Relaxed structures: In3GaAs3Sb

In In3GaAs3Sb, one As atom in 12 (next to 2 Ga and 2 In) was replaced by Si or Ge. All runs used one cell of 32 atoms, in which the atoms and the lattice relaxed.

In3GaAs3Sb (Pmm2), relaxed in BEEF-vdW (VASP):
{"group": "Pmm2", "cell": {"a": 4.399, "b": 8.841, "c": 6.225}, "sites": [["As", "1c", 0.5, 0, 0.5273], ["As", "2g", 0, 0.231, 0.9897], ["Ga", "1a", 0, 0, 0.7471], ["In", "1b", 0, 0.5, 0.7731], ["In", "2h", 0.5, 0.2284, 0.2425], ["Sb", "1d", 0.5, 0.5, 0.488]]}

Si substituting for As (next to 2 Ga and 2 In) in In3GaAs3Sb (Pmm2), 1 in 12, relaxed in r2SCAN (our DFT code):
{"group": "Fmm2", "cell": {"a": 17.17, "b": 17.299, "c": 12.222}, "sites": [["As", "4a", 0, 0, 0.8608], ["As", "8d", 0.2494, 0, 0.3602], ["As", "16e", 0.1244, 0.1156, 0.6306], ["As", "16e", 0.1255, 0.1146, 0.1302], ["Ga", "8d", 0.1213, 0, 0.2561], ["Ga", "8d", 0.1254, 0, 0.7522], ["In", "8c", 0, 0.1101, 0.5013], ["In", "8c", 0, 0.114, 0.0044], ["In", "16e", 0.1245, 0.2493, 0.2366], ["In", "16e", 0.2495, 0.1139, 0.5036], ["Sb", "8b", 0.25, 0.25, 0.3808], ["Sb", "8c", 0, 0.2494, 0.3825], ["Si", "4a", 0, 0, 0.3602]]}

Si substituting for As (next to 2 Ga and 2 In) in In3GaAs3Sb (Pmm2), 1 in 12, relaxed in PBEsol (our DFT code):
{"group": "Fmm2", "cell": {"a": 17.115, "b": 17.234, "c": 12.169}, "sites": [["As", "4a", 0, 0, 0.8607], ["As", "8d", 0.2494, 0, 0.3602], ["As", "16e", 0.1243, 0.1158, 0.6304], ["As", "16e", 0.1255, 0.1145, 0.1302], ["Ga", "8d", 0.1216, 0, 0.2564], ["Ga", "8d", 0.1254, 0, 0.7523], ["In", "8c", 0, 0.1101, 0.5013], ["In", "8c", 0, 0.1138, 0.0045], ["In", "16e", 0.1243, 0.2493, 0.2364], ["In", "16e", 0.2494, 0.114, 0.5037], ["Sb", "8b", 0.25, 0.25, 0.3806], ["Sb", "8c", 0, 0.2493, 0.3828], ["Si", "4a", 0, 0, 0.36]]}

Si substituting for As (next to 2 Ga and 2 In) in In3GaAs3Sb (Pmm2), 1 in 12, relaxed in BEEF-vdW (VASP):
{"group": "Fmm2", "cell": {"a": 17.522, "b": 17.661, "c": 12.457}, "sites": [["As", "4a", 0, 0, 0.8612], ["As", "8d", 0.2491, 0, 0.3604], ["As", "16e", 0.1243, 0.1159, 0.6301], ["As", "16e", 0.1254, 0.1147, 0.1303], ["Ga", "8d", 0.1206, 0, 0.2562], ["Ga", "8d", 0.1254, 0, 0.7516], ["In", "8c", 0, 0.1102, 0.5006], ["In", "8c", 0, 0.1141, 0.0043], ["In", "16e", 0.1244, 0.2494, 0.2371], ["In", "16e", 0.2496, 0.1139, 0.5036], ["Sb", "8b", 0.25, 0.25, 0.3809], ["Sb", "8c", 0, 0.2494, 0.3826], ["Si", "4a", 0, 0, 0.3608]]}

Si substituting for As (next to 2 Ga and 2 In) in In3GaAs3Sb (Pmm2), 1 in 12, relaxed in HSE06 (our DFT code):
{"group": "Fmm2", "cell": {"a": 17.114, "b": 17.304, "c": 12.274}, "sites": [["As", "4a", 0, 0, 0.8618], ["As", "8d", 0.2495, 0, 0.3611], ["As", "16e", 0.1244, 0.1158, 0.6306], ["As", "16e", 0.1256, 0.1148, 0.1301], ["Ga", "8d", 0.1214, 0, 0.2562], ["Ga", "8d", 0.1254, 0, 0.7526], ["In", "8c", 0, 0.1103, 0.5012], ["In", "8c", 0, 0.1142, 0.0042], ["In", "16e", 0.1245, 0.2494, 0.2357], ["In", "16e", 0.2495, 0.1141, 0.5034], ["Sb", "8b", 0.25, 0.25, 0.381], ["Sb", "8c", 0, 0.2493, 0.3826], ["Si", "4a", 0, 0, 0.3609]]}

Ge substituting for As (next to 2 Ga and 2 In) in In3GaAs3Sb (Pmm2), 1 in 12, relaxed in r2SCAN (our DFT code):
{"group": "Fmm2", "cell": {"a": 17.201, "b": 17.306, "c": 12.234}, "sites": [["As", "4a", 0, 0, 0.8608], ["As", "8d", 0.2499, 0, 0.3605], ["As", "16e", 0.1247, 0.1157, 0.6311], ["As", "16e", 0.1256, 0.1149, 0.1296], ["Ga", "8d", 0.1231, 0, 0.2546], ["Ga", "8d", 0.1252, 0, 0.7525], ["Ge", "4a", 0, 0, 0.3593], ["In", "8c", 0, 0.1111, 0.5031], ["In", "8c", 0, 0.114, 0.0043], ["In", "16e", 0.1246, 0.2493, 0.2369], ["In", "16e", 0.2493, 0.1141, 0.5035], ["Sb", "8b", 0.25, 0.25, 0.3806], ["Sb", "8c", 0, 0.2494, 0.3822]]}

Ge substituting for As (next to 2 Ga and 2 In) in In3GaAs3Sb (Pmm2), 1 in 12, relaxed in PBEsol (our DFT code):
{"group": "Fmm2", "cell": {"a": 17.149, "b": 17.242, "c": 12.184}, "sites": [["As", "4a", 0, 0, 0.8608], ["As", "8d", 0.25, 0, 0.3605], ["As", "16e", 0.1247, 0.1159, 0.6309], ["As", "16e", 0.1256, 0.1149, 0.1296], ["Ga", "8d", 0.1235, 0, 0.2548], ["Ga", "8d", 0.1252, 0, 0.7527], ["Ge", "4a", 0, 0, 0.359], ["In", "8c", 0, 0.1111, 0.5031], ["In", "8c", 0, 0.1139, 0.0044], ["In", "16e", 0.1245, 0.2492, 0.2368], ["In", "16e", 0.2493, 0.1142, 0.5035], ["Sb", "8b", 0.25, 0.25, 0.3805], ["Sb", "8c", 0, 0.2494, 0.3825]]}

Ge substituting for As (next to 2 Ga and 2 In) in In3GaAs3Sb (Pmm2), 1 in 12, relaxed in BEEF-vdW (VASP):
{"group": "Fmm2", "cell": {"a": 17.573, "b": 17.673, "c": 12.479}, "sites": [["As", "4a", 0, 0, 0.861], ["As", "8d", 0.25, 0, 0.8609], ["As", "16e", 0.1248, 0.116, 0.6307], ["As", "16e", 0.1255, 0.1151, 0.1294], ["Ga", "8d", 0.1233, 0, 0.2544], ["Ga", "8d", 0.1252, 0, 0.752], ["Ge", "4a", 0, 0, 0.3596], ["In", "8c", 0, 0.1114, 0.5033], ["In", "8c", 0, 0.114, 0.004], ["In", "16e", 0.1246, 0.2492, 0.2376], ["In", "16e", 0.2495, 0.1143, 0.5034], ["Sb", "8b", 0.25, 0.25, 0.3806], ["Sb", "8c", 0, 0.2494, 0.3822]]}

Ge substituting for As (next to 2 Ga and 2 In) in In3GaAs3Sb (Pmm2), 1 in 12, relaxed in HSE06 (our DFT code):
{"group": "Fmm2", "cell": {"a": 17.195, "b": 17.295, "c": 12.269}, "sites": [["As", "4a", 0, 0, 0.8617], ["As", "8d", 0.2499, 0, 0.3612], ["As", "16e", 0.1248, 0.1159, 0.6311], ["As", "16e", 0.1257, 0.1152, 0.1292], ["Ga", "8d", 0.1233, 0, 0.2543], ["Ga", "8d", 0.1253, 0, 0.7529], ["Ge", "4a", 0, 0, 0.3594], ["In", "8c", 0, 0.1112, 0.5038], ["In", "8c", 0, 0.1144, 0.0042], ["In", "16e", 0.1246, 0.2492, 0.2367], ["In", "16e", 0.2493, 0.1144, 0.5033], ["Sb", "8b", 0.25, 0.25, 0.3805], ["Sb", "8c", 0, 0.2492, 0.382]]}
